Relaxed structures: Pb3STe2

Biaxial strain was applied to Pb3STe2 in the (001) plane. Positive strain is tensile. The atoms and the rest of the lattice relaxed, so that the only stress is the imposed one.

Pb3STe2 (I4/mmm), -1.6% biaxial strain in the (001) plane, relaxed in r2SCAN (VASP):
{"group": "I4/mmm", "cell": {"a": 4.442, "c": 19.08}, "sites": [["Pb", "2a", 0, 0, 0], ["Pb", "4e", 0, 0, 0.345], ["S", "2b", 0, 0, 0.5], ["Te", "4e", 0, 0, 0.1691]]}

Pb3STe2 (I4/mmm), -1.6% biaxial strain in the (001) plane, relaxed in PBE (VASP):
{"group": "I4/mmm", "cell": {"a": 4.465, "c": 19.177}, "sites": [["Pb", "2a", 0, 0, 0], ["Pb", "4e", 0, 0, 0.3451], ["S", "2b", 0, 0, 0.5], ["Te", "4e", 0, 0, 0.1694]]}

Pb3STe2 (I4/mmm), -0.8% biaxial strain in the (001) plane, relaxed in r2SCAN (VASP):
{"group": "I4/mmm", "cell": {"a": 4.478, "c": 19.051}, "sites": [["Pb", "2a", 0, 0, 0], ["Pb", "4e", 0, 0, 0.3448], ["S", "2b", 0, 0, 0.5], ["Te", "4e", 0, 0, 0.1689]]}

Pb3STe2 (I4/mmm), -0.8% biaxial strain in the (001) plane, relaxed in PBE (VASP):
{"group": "I4/mmm", "cell": {"a": 4.501, "c": 19.147}, "sites": [["Pb", "2a", 0, 0, 0], ["Pb", "4e", 0, 0, 0.3449], ["S", "2b", 0, 0, 0.5], ["Te", "4e", 0, 0, 0.1692]]}

Pb3STe2 (I4/mmm), +0.8% biaxial strain in the (001) plane, relaxed in r2SCAN (VASP):
{"group": "I4/mmm", "cell": {"a": 4.55, "c": 18.997}, "sites": [["Pb", "2a", 0, 0, 0], ["Pb", "4e", 0, 0, 0.3446], ["S", "2b", 0, 0, 0.5], ["Te", "4e", 0, 0, 0.1686]]}

Pb3STe2 (I4/mmm), +0.8% biaxial strain in the (001) plane, relaxed in PBE (VASP):
{"group": "I4/mmm", "cell": {"a": 4.573, "c": 19.09}, "sites": [["Pb", "2a", 0, 0, 0], ["Pb", "4e", 0, 0, 0.3447], ["S", "2b", 0, 0, 0.5], ["Te", "4e", 0, 0, 0.1689]]}

Pb3STe2 (I4/mmm), +1.6% biaxial strain in the (001) plane, relaxed in r2SCAN (VASP):
{"group": "I4/mmm", "cell": {"a": 4.586, "c": 18.971}, "sites": [["Pb", "2a", 0, 0, 0], ["Pb", "4e", 0, 0, 0.3446], ["S", "2b", 0, 0, 0.5], ["Te", "4e", 0, 0, 0.1685]]}

Pb3STe2 (I4/mmm), +1.6% biaxial strain in the (001) plane, relaxed in PBE (VASP):
{"group": "I4/mmm", "cell": {"a": 4.61, "c": 19.063}, "sites": [["Pb", "2a", 0, 0, 0], ["Pb", "4e", 0, 0, 0.3446], ["S", "2b", 0, 0, 0.5], ["Te", "4e", 0, 0, 0.1687]]}

Pb3STe2 (I4/mmm), +1.6% biaxial strain in the (001) plane, other dimensions held, relaxed in r2SCAN (VASP):
{"group": "I4/mmm", "cell": {"a": 4.586, "c": 19.024}, "sites": [["Pb", "2a", 0, 0, 0], ["Pb", "4e", 0, 0, 0.3447], ["S", "2b", 0, 0, 0.5], ["Te", "4e", 0, 0, 0.1684]]}

Pb3STe2 (I4/mmm), +1.6% biaxial strain in the (001) plane, other dimensions held, relaxed in PBE (VASP):
{"group": "I4/mmm", "cell": {"a": 4.61, "c": 19.118}, "sites": [["Pb", "2a", 0, 0, 0], ["Pb", "4e", 0, 0, 0.3447], ["S", "2b", 0, 0, 0.5], ["Te", "4e", 0, 0, 0.1686]]}
